Orthorhombic SrBaMn2O5 from first principles

SrBaMn2O5 was modelled from SrCaCo2O5 (Pmmm; itself made from Sr2Co2O5 by substitution) by replacing Co by Mn, then replacing Ca by Ba.

Method
The geometry is from PBEsol (VASP, 520 eV cutoff) under symmetry constraints. Values from the machine-learned potential MACE-MPA-0 follow a separate relaxation.

Computing times, on virtual CPUs of a shared server
Method | k-points | One run
PBEsol (VASP) | 8×6×6 | 2.7 min on 6 CPUs
MACE-MPA-0 | n/a | under 1 s on 1 CPU
One run is the wall time to compute the 9-atom cell from scratch, at fixed geometry with those k-points, plus any analysis of its bands, orbitals and charges, which differs between methods.

The density of states is a broadened average over interpolated bands, and can be 20% or more from the value at the Fermi level itself. PBEsol often misses the gap of magnetic compounds like this one. The formation energy's elemental references include antiferromagnetic fcc Mn. The spins were started parallel, and another order may lie lower.

Structure
Orthorhombic, Pmmm (No. 47), with a = 3.812 Å, b = 5.474 Å, c = 5.518 Å
O 4v (1/2, 0.262, 0.249), 1a (0, 0, 0)
Ba 1c (0, 0, 1/2)
Mn 1b (1/2, 0, 0), 1h (1/2, 1/2, 1/2)
Sr 1e (0, 1/2, 0)

Properties
Property | Method and value
Formation energy (eV/atom) | PBEsol gives −2.264
Spin moment per atom (μB) | PBEsol gives 0.78
Volume per atom (Å³) | PBEsol gives 12.79, MACE-MPA-0 gives 14.05
Density of states at E_F (states/eV per atom) | PBEsol gives 0.14

It has no band gap in PBEsol, and the states at the Fermi level are mainly Mn d.

Stability
At 0 K, MACE-MPA-0 finds almost no stiffness against one strain.